Computed properties of WPtGe2 (Fm-3m)

This crystal was built from WRuGe2 (Fm-3m; itself made from Nb2WRu by substitution) by replacing Ru by Pt.

How was it computed?
The geometry is from PBEsol (420 eV cutoff) under symmetry constraints. Values from the machine-learned potential PET-MAD-S 1.6 follow a separate relaxation.

Computing times, on virtual CPUs of a shared Intel Xeon (Granite Rapids) server
Method | k-points | One run
PBEsol | 11×11×11 | 16 s on 1 CPU
r2SCAN | 11×11×11 | 13 s on 1 CPU
PET-MAD-S 1.6 | n/a | under 1 s on 1 CPU
One run is the wall time to compute the 4-atom cell from scratch, at fixed geometry with those k-points, plus any analysis of its bands, orbitals and charges, which differs between methods.

The plasma energy is the unscreened one, from the bands' slopes on the Fermi surface, which was sampled on a fine grid of its own, and not on the k-mesh. It is not the plasmon's energy, which is shifted by transitions between bands. Among metals that have been measured, Drude fits to optical data mostly come within 10% of such values for simple and noble metals. They are up to about 40% lower for transition metals and their compounds, and lower still for strongly correlated ones. Spin-orbit coupling can matter with Pt and W: in tests on metals with 5d elements, it lowered the plasma energy by 5% typically and 17% at most. The resistivity is only the part that phonons cause in a perfect, ordered crystal, by the Boltzmann equation with harmonic phonons and no thermal expansion. In tests, half of 39 compounds measured 1.2 to 2 times PBEsol's, in part from their defects. A third measured more, carbides often several times as much, and a few somewhat less. Spin-orbit coupling is left out, and can matter with Pt or W: in tests with Ta, W, Re, Ir and Pt, leaving it out put the resistivity 4 to 36% low.

What does the calculation predict?
Method | Formation energy (eV/atom) | Volume per atom (Å³) | Resistivity from phonons at 300 K (mean over directions), in μΩ cm | Drude plasma energy (mean over directions), in eV
PBEsol | 0.099 | 14.90 | 13.6 | 5.06
PET-MAD-S 1.6 | 0.211 | 15.04 | n/a | n/a

It has no band gap in PBEsol.

What is known of its stability?
At 0 K, PBEsol finds no imaginary vibration in a supercell of 108 atoms. In PBEsol it is unstable against its elements.

Where are the atoms?
data_WPtGe2
_symmetry_space_group_name_H-M 'Fm-3m'
_symmetry_Int_Tables_number 225
_cell_length_a 6.201
_cell_length_b 6.201
_cell_length_c 6.201
_cell_angle_alpha 90
_cell_angle_beta 90
_cell_angle_gamma 90
loop_
_atom_site_label
_atom_site_fract_x
_atom_site_fract_y
_atom_site_fract_z
Ge1 0.25 0.25 0.25
Pt1 0 0 0.5
W1 0 0 0